Magnetic moments of SrLu2MnF10 (I4/mmm)

The starting structure is that of BaCaLu2F10 (I4/mmm), with Ca replaced by Mn, and Ba replaced by Sr. With the Lu_3 pseudopotential, Lu's bonds to O and F come out up to about 1% shorter than in all-electron runs with the same functional, and volumes up to 4% smaller.

Method
VASP relaxed the atoms and the lattice in PBE+U, with PBE PAW potentials (F, Mn_pv, Sr_sv, Lu_3), a 520 eV cutoff, Gaussian smearing of 0.05 eV, U = 3.9 eV on Mn d and 4×4×4 k-points along the computed cell's own vectors. r2SCAN was run once at that geometry, with no U, from the same starting spins. The spins are collinear and spin–orbit coupling is left out, so no moment has an orbital part. An atom's moment is the part within a sphere round it, so the atoms' moments needn't add up to the cell's. In a test, such moments on V to Ni lay typically 0.2 to 0.4 μB from measured ordered moments. In a test, a search of spin orders like the one below ended with antiparallel spins for three in four known antiferromagnets, and with parallel ones for seven in eight ferromagnets.

Computing times, on virtual CPUs of a shared server
Method | k-points | Work | Runs | Total CPU time
PBE+U (VASP) | 4×4×4 | 1 cell of 28 atoms, relaxed | 3 | 3.3 h
r2SCAN (VASP) | 4×4×4 | 1 cell of 28 atoms, fixed geometry | 1 | 2.3 h
A total includes any relaxation, mostly from another method's geometry, and further runs for band edges, spin states, other properties or references, whose cells and meshes can differ.

The PBE+U formation energy is against the pure elements, each relaxed by the same method but with no U on Mn. It includes the fitted corrections of Wang et al. (2021) that the Materials Project uses: −0.462 eV for each F and −1.668 eV for each Mn. In a test on known compounds, such values lay typically 0.05 eV per atom from measured enthalpies, and over 0.18 in one case of ten. It doesn't show whether the crystal is stable against other compounds.

Structure
The crystal is tetragonal (I4/mmm). Its 28-atom cell in extended XYZ format, in Å:
28
Lattice="-3.9904 3.9904 5.6496 3.9904 -3.9904 5.6496 3.9904 3.9904 -5.6496" pbc="T T T"
F 3.99 1.313 0
F 2.635 2.635 1.861
F 1.355 -1.355 7.51
F 1.313 3.99 0
F 2.635 2.635 -1.861
F -1.355 1.355 3.789
F 2.677 0 5.65
F 1.355 1.355 3.789
F 1.355 -1.355 3.789
F 0 2.677 5.65
F 1.355 1.355 7.51
F -1.355 1.355 7.51
F 3.99 -2.111 4.364
F 1.879 0 1.286
F 6.101 0 1.286
F 3.99 2.111 4.364
F 0 6.101 1.286
F 2.111 3.99 4.364
F -2.111 3.99 4.364
F 0 1.879 1.286
Mn 0 0 8.478
Mn 0 0 2.821
Sr 3.99 0 2.825
Sr 0 3.99 2.825
Lu 2.088 -2.088 5.65
Lu 1.903 1.903 0
Lu -2.088 2.088 5.65
Lu 2.088 2.088 5.65

Spin moments in μB, in the same order of atoms:
PBE+U: 0.00 0.02 0.02 0.00 0.02 0.02 0.00 0.02 0.02 0.00 0.02 0.02 0.01 0.01 0.01 0.01 0.01 0.01 0.01 0.01 4.69 4.69 0.00 0.00 0.01 0.01 0.01 0.01
r2SCAN: 0.00 0.02 0.02 0.00 0.02 0.02 0.00 0.02 0.02 0.00 0.02 0.02 0.01 0.01 0.01 0.01 0.01 0.01 0.01 0.01 4.64 4.64 0.00 0.00 0.01 0.01 0.01 0.01

Results
Property | Method and value
Net spin moment of the 28-atom cell | PBE+U gives 10.00 μB, r2SCAN gives 10.00 μB
Formation energy | PBE+U gives −4.085 eV/atom
Volume | PBE+U gives 12.85 Å³ per atom

In PBE+U the state given has parallel spins, and a gap at the computed k-points. Its spins started with sizes of 5 μB on Mn. The crystal was first relaxed from a start with parallel spins, and one other pattern of signs was then tried at that geometry. The first state is the one given. The other had antiparallel spins that cancel, and lay within 1 meV per atom of Mn of it, above or below. So small a difference leaves the true order open. The relaxation kept the symmetry of the atoms and their starting spins. Any distortions of under 0.02 Å were then averaged out.